Relaxed structures: K2PtBr6

Biaxial strain was applied to K2PtBr6 in the (001) plane. Positive strain is tensile. The atoms and the rest of the lattice relaxed, so that the only stress is the imposed one.

K2PtBr6 (Fm-3m), relaxed in LDA (VASP):
{"group": "Fm-3m", "cell": {"a": 9.989}, "sites": [["Br", "24e", 0, 0, 0.2456], ["K", "8c", 0.25, 0.25, 0.25], ["Pt", "4a", 0, 0, 0]]}

K2PtBr6 (Fm-3m), relaxed in PBEsol (SIESTA):
{"group": "Fm-3m", "cell": {"a": 10.111}, "sites": [["Br", "24e", 0, 0, 0.245], ["K", "8c", 0.25, 0.25, 0.25], ["Pt", "4a", 0, 0, 0]]}

K2PtBr6 (Fm-3m), -1.5% biaxial strain in the (001) plane, relaxed in LDA (VASP):
{"group": "I4/mmm", "cell": {"a": 6.957, "c": 10.159}, "sites": [["Br", "4e", 0, 0, 0.2415], ["Br", "8h", 0.2489, 0.2489, 0], ["K", "4d", 0, 0.5, 0.25], ["Pt", "2a", 0, 0, 0]]}

K2PtBr6 (Fm-3m), -1.5% biaxial strain in the (001) plane, relaxed in PBEsol (SIESTA):
{"group": "I4/mmm", "cell": {"a": 7.042, "c": 10.279}, "sites": [["Br", "4e", 0, 0, 0.2411], ["Br", "8h", 0.2484, 0.2484, 0], ["K", "4d", 0, 0.5, 0.25], ["Pt", "2a", 0, 0, 0]]}

K2PtBr6 (Fm-3m), +1.5% biaxial strain in the (001) plane, relaxed in LDA (VASP):
{"group": "I4/mmm", "cell": {"a": 7.169, "c": 9.797}, "sites": [["Br", "4e", 0, 0, 0.2504], ["Br", "8h", 0.2422, 0.2422, 0], ["K", "4d", 0, 0.5, 0.25], ["Pt", "2a", 0, 0, 0]]}

K2PtBr6 (Fm-3m), +1.5% biaxial strain in the (001) plane, relaxed in PBEsol (SIESTA):
{"group": "I4/mmm", "cell": {"a": 7.256, "c": 9.921}, "sites": [["Br", "4e", 0, 0, 0.2497], ["Br", "8h", 0.2416, 0.2416, 0], ["K", "4d", 0, 0.5, 0.25], ["Pt", "2a", 0, 0, 0]]}

K2PtBr6 (Fm-3m), +3% biaxial strain in the (001) plane, relaxed in LDA (VASP):
{"group": "I4/mmm", "cell": {"a": 7.275, "c": 9.578}, "sites": [["Br", "4e", 0, 0, 0.2561], ["Br", "8h", 0.2389, 0.2389, 0], ["K", "4d", 0, 0.5, 0.25], ["Pt", "2a", 0, 0, 0]]}

K2PtBr6 (Fm-3m), +3% biaxial strain in the (001) plane, relaxed in PBEsol (SIESTA):
{"group": "I4/mmm", "cell": {"a": 7.364, "c": 9.708}, "sites": [["Br", "4e", 0, 0, 0.2552], ["Br", "8h", 0.2383, 0.2383, 0], ["K", "4d", 0, 0.5, 0.25], ["Pt", "2a", 0, 0, 0]]}

K2PtBr6 (Fm-3m), +3% biaxial strain in the (001) plane, other dimensions held, relaxed in LDA (VASP):
{"group": "I4/mmm", "cell": {"a": 7.275, "c": 9.989}, "sites": [["Br", "4e", 0, 0, 0.2462], ["Br", "8h", 0.2392, 0.2392, 0], ["K", "4d", 0, 0.5, 0.25], ["Pt", "2a", 0, 0, 0]]}

K2PtBr6 (Fm-3m), +3% biaxial strain in the (001) plane, other dimensions held, relaxed in PBEsol (SIESTA):
{"group": "I4/mmm", "cell": {"a": 7.364, "c": 10.111}, "sites": [["Br", "4e", 0, 0, 0.2456], ["Br", "8h", 0.2387, 0.2387, 0], ["K", "4d", 0, 0.5, 0.25], ["Pt", "2a", 0, 0, 0]]}
